Relaxed structures: CoNiAl6

In CoNiAl6, one Ni atom in 4 was replaced by Fe or Pt. All runs used one cell of 32 atoms, in which the atoms and the lattice relaxed.

Fe substituting for Ni in CoNiAl6 (P-6m2), 1 in 4, relaxed in r2SCAN (VASP):
{"group": "P-6m2", "cell": {"a": 8.254, "c": 7.506}, "sites": [["Al", "1a", 0, 0, 0], ["Al", "1b", 0, 0, 0.5], ["Al", "2h", "1/3", "2/3", 0.3231], ["Al", "2i", "2/3", "1/3", 0.171], ["Al", "3j", 0.0004, 0.5002, 0], ["Al", "3k", 0.5011, 0.0023, 0.5], ["Al", "6n", 0.166, 0.3321, 0.1716], ["Al", "6n", 0.3386, 0.1693, 0.325], ["Co", "1c", "1/3", "2/3", 0], ["Co", "3j", 0.3319, 0.1659, 0], ["Fe", "1f", "2/3", "1/3", 0.5], ["Ni", "3k", 0.1678, 0.3356, 0.5]]}

Fe substituting for Ni in CoNiAl6 (P-6m2), 1 in 4, relaxed in PBEsol (VASP):
{"group": "P-6m2", "cell": {"a": 8.269, "c": 7.506}, "sites": [["Al", "1e", "2/3", "1/3", 0], ["Al", "1f", "2/3", "1/3", 0.5], ["Al", "2g", 0, 0, 0.1713], ["Al", "2h", "1/3", "2/3", 0.3226], ["Al", "3j", 0.1669, 0.3338, 0], ["Al", "3k", 0.1657, 0.3313, 0.5], ["Al", "6n", 0.3278, 0.1639, 0.3245], ["Al", "6n", 0.5007, 0.0014, 0.1721], ["Co", "1c", "1/3", "2/3", 0], ["Co", "3j", 0.3349, 0.1675, 0], ["Fe", "1b", 0, 0, 0.5], ["Ni", "3k", 0.0021, 0.501, 0.5]]}

Pt substituting for Ni in CoNiAl6 (P-6m2), 1 in 4, relaxed in r2SCAN (VASP):
{"group": "P-6m2", "cell": {"a": 8.311, "c": 7.542}, "sites": [["Al", "1e", "2/3", "1/3", 0], ["Al", "1f", "2/3", "1/3", 0.5], ["Al", "2g", 0, 0, 0.1648], ["Al", "2h", "1/3", "2/3", 0.3199], ["Al", "3j", 0.1672, 0.3345, 0], ["Al", "3k", 0.1722, 0.3444, 0.5], ["Al", "6n", 0.0014, 0.5007, 0.1705], ["Al", "6n", 0.3387, 0.1694, 0.3214], ["Co", "1c", "1/3", "2/3", 0], ["Co", "3j", 0.3321, 0.166, 0], ["Ni", "3k", 0.5009, 0.0018, 0.5], ["Pt", "1b", 0, 0, 0.5]]}

Pt substituting for Ni in CoNiAl6 (P-6m2), 1 in 4, relaxed in PBEsol (VASP):
{"group": "P-6m2", "cell": {"a": 8.332, "c": 7.532}, "sites": [["Al", "1a", 0, 0, 0], ["Al", "1b", 0, 0, 0.5], ["Al", "2h", "1/3", "2/3", 0.1653], ["Al", "2i", "2/3", "1/3", 0.3197], ["Al", "3j", 0.5006, 0.0011, 0], ["Al", "3k", 0.5056, 0.0111, 0.5], ["Al", "6n", 0.1642, 0.3284, 0.3212], ["Al", "6n", 0.3347, 0.1673, 0.1712], ["Co", "1e", "2/3", "1/3", 0], ["Co", "3j", 0.1672, 0.3344, 0], ["Ni", "3k", 0.3312, 0.1656, 0.5], ["Pt", "1d", "1/3", "2/3", 0.5]]}
